Relaxed structures: V3Au

The amount of Sb in V3Au was varied, by putting it in place of one Au atom in cells of 32 and 16 atoms. In each cell the atoms and the lattice relaxed.

V3Au (Pm-3n), relaxed in MS-B86bl (VASP):
{"group": "Pm-3n", "cell": {"a": 4.839}, "sites": [["Au", "2a", 0, 0, 0], ["V", "6c", 0, 0.5, 0.25]]}

Sb substituting for Au in V3Au (Pm-3n), 12.5% Sb, relaxed in r2SCAN (our DFT code):
{"group": "Im-3", "cell": {"a": 9.697}, "sites": [["Au", "6b", 0, 0, 0.5], ["Au", "8c", 0.25, 0.25, 0.25], ["Sb", "2a", 0, 0, 0], ["V", "24g", 0, 0.1294, 0.2482], ["V", "24g", 0, 0.377, 0.2523]]}

Sb substituting for Au in V3Au (Pm-3n), 12.5% Sb, relaxed in PBEsol (our DFT code):
{"group": "Im-3", "cell": {"a": 9.633}, "sites": [["Au", "6b", 0, 0, 0.5], ["Au", "8c", 0.25, 0.25, 0.25], ["Sb", "2a", 0, 0, 0], ["V", "24g", 0, 0.1297, 0.2487], ["V", "24g", 0, 0.3771, 0.2518]]}

Sb substituting for Au in V3Au (Pm-3n), 12.5% Sb, relaxed in r2SCAN+D3(BJ)-ATM (our DFT code):
{"group": "Im-3", "cell": {"a": 9.669}, "sites": [["Au", "6b", 0, 0, 0.5], ["Au", "8c", 0.25, 0.25, 0.25], ["Sb", "2a", 0, 0, 0], ["V", "24g", 0, 0.1294, 0.2481], ["V", "24g", 0, 0.3771, 0.2522]]}

Sb substituting for Au in V3Au (Pm-3n), 12.5% Sb, relaxed in MS-B86bl (VASP):
{"group": "Im-3", "cell": {"a": 9.694}, "sites": [["Au", "6b", 0, 0, 0.5], ["Au", "8c", 0.25, 0.25, 0.25], ["Sb", "2a", 0, 0, 0], ["V", "24g", 0, 0.1291, 0.2486], ["V", "24g", 0, 0.3769, 0.2534]]}

Sb substituting for Au in V3Au (Pm-3n), 12.5% Sb, relaxed in HSE06 (our DFT code):
{"group": "Im-3", "cell": {"a": 9.662}, "sites": [["Au", "6b", 0, 0, 0.5], ["Au", "8c", 0.25, 0.25, 0.25], ["Sb", "2a", 0, 0, 0], ["V", "24g", 0, 0.1295, 0.2455], ["V", "24g", 0, 0.377, 0.252]]}

Sb substituting for Au in V3Au (Pm-3n), 25% Sb, relaxed in r2SCAN (our DFT code):
{"group": "Fm-3", "cell": {"a": 9.714}, "sites": [["Au", "4b", 0, 0, 0.5], ["Au", "8c", 0.25, 0.25, 0.25], ["Sb", "4a", 0, 0, 0], ["V", "48h", 0, 0.2458, 0.1268]]}

Sb substituting for Au in V3Au (Pm-3n), 25% Sb, relaxed in PBEsol (our DFT code):
{"group": "Fm-3", "cell": {"a": 9.649}, "sites": [["Au", "4b", 0, 0, 0.5], ["Au", "8c", 0.25, 0.25, 0.25], ["Sb", "4a", 0, 0, 0], ["V", "48h", 0, 0.2468, 0.1271]]}

Sb substituting for Au in V3Au (Pm-3n), 25% Sb, relaxed in LDA (VASP):
{"group": "Fm-3", "cell": {"a": 9.572}, "sites": [["Au", "4b", 0, 0, 0.5], ["Au", "8c", 0.25, 0.25, 0.25], ["Sb", "4a", 0, 0, 0], ["V", "48h", 0, 0.2472, 0.1275]]}

Sb substituting for Au in V3Au (Pm-3n), 25% Sb, relaxed in r2SCAN+D3(BJ)-ATM (our DFT code):
{"group": "Fm-3", "cell": {"a": 9.685}, "sites": [["Au", "4b", 0, 0, 0.5], ["Au", "8c", 0.25, 0.25, 0.25], ["Sb", "4a", 0, 0, 0], ["V", "48h", 0, 0.2458, 0.1268]]}

Sb substituting for Au in V3Au (Pm-3n), 25% Sb, relaxed in MS-B86bl (VASP):
{"group": "Fm-3", "cell": {"a": 9.717}, "sites": [["Au", "4b", 0, 0, 0.5], ["Au", "8c", 0.25, 0.25, 0.25], ["Sb", "4a", 0, 0, 0], ["V", "48h", 0, 0.2456, 0.1266]]}

Sb substituting for Au in V3Au (Pm-3n), 25% Sb, relaxed in HSE03 (our DFT code):
{"group": "Fm-3", "cell": {"a": 9.678}, "sites": [["Au", "4b", 0, 0, 0.5], ["Au", "8c", 0.25, 0.25, 0.25], ["Sb", "4a", 0, 0, 0], ["V", "48h", 0, 0.2439, 0.1273]]}

Sb substituting for Au in V3Au (Pm-3n), 25% Sb, relaxed in HSE06 (our DFT code):
{"group": "Fm-3", "cell": {"a": 9.671}, "sites": [["Au", "4b", 0, 0, 0.5], ["Au", "8c", 0.25, 0.25, 0.25], ["Sb", "4a", 0, 0, 0], ["V", "48h", 0, 0.2434, 0.1275]]}
